Tetragonal MnCu3Al4 from first principles

The starting structure is a calculated one from the Alexandria database (agm005988029).

How was it computed?
r2SCAN: meta-GGA DFT (our DFT code), gave the structure
PBEsol: plane-wave DFT (our DFT code), relaxed for itself
SevenNet-l3i5: machine-learned potential, relaxed for itself

Computing times, on virtual CPUs of a shared AMD EPYC server
Method | k-points | One run
r2SCAN (our DFT code) | 14×14×4 | 52 s on 2 CPUs
r2SCAN (VASP) | 14×14×4 | not given
PBEsol (our DFT code) | 14×14×4 | 70 s on 1 CPU
r2SCAN (our DFT code, second run) | 14×14×4 | 80 s on 1 CPU
HSE06 (our DFT code) | 13×13×4 | 33 s on 16 CPUs
HISS (our DFT code) | 13×13×4 | 48 s on 16 CPUs
SevenNet-l3i5 | n/a | under 1 s on 1 CPU
PBEsol+DMFT (w2dynamics) | 12×12×4 | not given
One run is the wall time to compute the 8-atom cell from scratch, at fixed geometry with those k-points, plus any analysis of its bands, orbitals and charges, which differs between methods. DMFT's k-points and times are for primitive cells, which can have fewer atoms, and one run covers its bands and all the iterations of its loop.

r2SCAN tends to overstate a metal's moments. The formation energy's elemental references include antiferromagnetic fcc Mn. Bulk MnCu3Al4 was computed with parallel spins. At its relaxed geometry under PBEsol, one antiparallel start ends within 15 meV per magnetic atom, so the true order is left open. That test may not hold for r2SCAN, which finds much larger moments.

What does the calculation predict?
Method | Formation energy (eV/atom) | Spin moment per atom (μB) | Volume per atom (Å³) | Bulk modulus (GPa)
r2SCAN | −0.236 | 0.36 | 13.07 | n/a
PBEsol | −0.212 | 0.15 | 12.70 | 140
SevenNet-l3i5 | −0.241 | n/a | 13.31 | 129

It has no band gap in r2SCAN. It has none in HSE06 or HISS either. Dynamical mean-field theory (PBEsol+DMFT in w2dynamics; U = 6 eV and J = 0.76 eV on Mn d) describes the paramagnet at 600 K. Such results depend on U and J. The paramagnet is a bad metal, in which d electrons of Mn scatter too strongly to form quasiparticles, so it has no mass enhancement. It has unscreened d moments of up to 2.5 μB.

What is known of its stability?
At 0 K, PBEsol finds no imaginary vibration at the zone centre, though SevenNet-l3i5 finds it unstable, with imaginary vibration in a supercell of 32 atoms (down to 47i cm⁻¹).

Where are the atoms?
data_MnCu3Al4
_symmetry_space_group_name_H-M 'P4/mmm'
_symmetry_Int_Tables_number 123
_cell_length_a 2.863
_cell_length_b 2.863
_cell_length_c 12.762
_cell_angle_alpha 90
_cell_angle_beta 90
_cell_angle_gamma 90
loop_
_atom_site_label
_atom_site_fract_x
_atom_site_fract_y
_atom_site_fract_z
Al1 0.5 0.5 0.1303
Al2 0.5 0.5 0.3768
Mn1 0 0 0
Cu1 0 0 0.5
Cu2 0 0 0.2556